Relaxed structures: Ga2B4AsSb5

In Ga2B4AsSb5, a fraction x of the B atoms was replaced by In. Every composition used one cell of 12 atoms with 4 of these sites, and the atoms and the lattice relaxed.

Ga2InB3AsSb5 (Pmm2), relaxed in PBEsol (VASP):
{"group": "Pmm2", "cell": {"a": 3.934, "b": 11.936, "c": 5.827}, "sites": [["As", "1b", 0, 0.5, 0.7112], ["B", "1d", 0.5, 0.5, 0.52], ["B", "2h", 0.5, 0.1747, 0.4971], ["Ga", "2g", 0, 0.3494, 0.9913], ["In", "1a", 0, 0, 0.9922], ["Sb", "1c", 0.5, 0, 0.3148], ["Sb", "2g", 0, 0.1813, 0.7108], ["Sb", "2h", 0.5, 0.3409, 0.2817]]}

Ga2In2B2AsSb5 (Pmm2), relaxed in PBEsol (VASP):
{"group": "Pmm2", "cell": {"a": 4.105, "b": 12.363, "c": 5.998}, "sites": [["As", "1b", 0, 0.5, 0.7989], ["B", "2h", 0.5, 0.1606, 0.4915], ["Ga", "2g", 0, 0.3277, 0.9947], ["In", "1a", 0, 0, 0.9911], ["In", "1d", 0.5, 0.5, 0.527], ["Sb", "1c", 0.5, 0, 0.2981], ["Sb", "2g", 0, 0.1729, 0.6948], ["Sb", "2h", 0.5, 0.3091, 0.2614]]}

Ga2In3BAsSb5 (Pmm2), relaxed in PBEsol (VASP):
{"group": "Pmm2", "cell": {"a": 4.282, "b": 12.843, "c": 6.195}, "sites": [["As", "1b", 0, 0.5, 0.7837], ["B", "1a", 0, 0, 0.9809], ["Ga", "2g", 0, 0.3345, 0], ["In", "1d", 0.5, 0.5, 0.5367], ["In", "2h", 0.5, 0.1533, 0.4892], ["Sb", "1c", 0.5, 0, 0.1715], ["Sb", "2g", 0, 0.1505, 0.7767], ["Sb", "2h", 0.5, 0.3348, 0.2477]]}
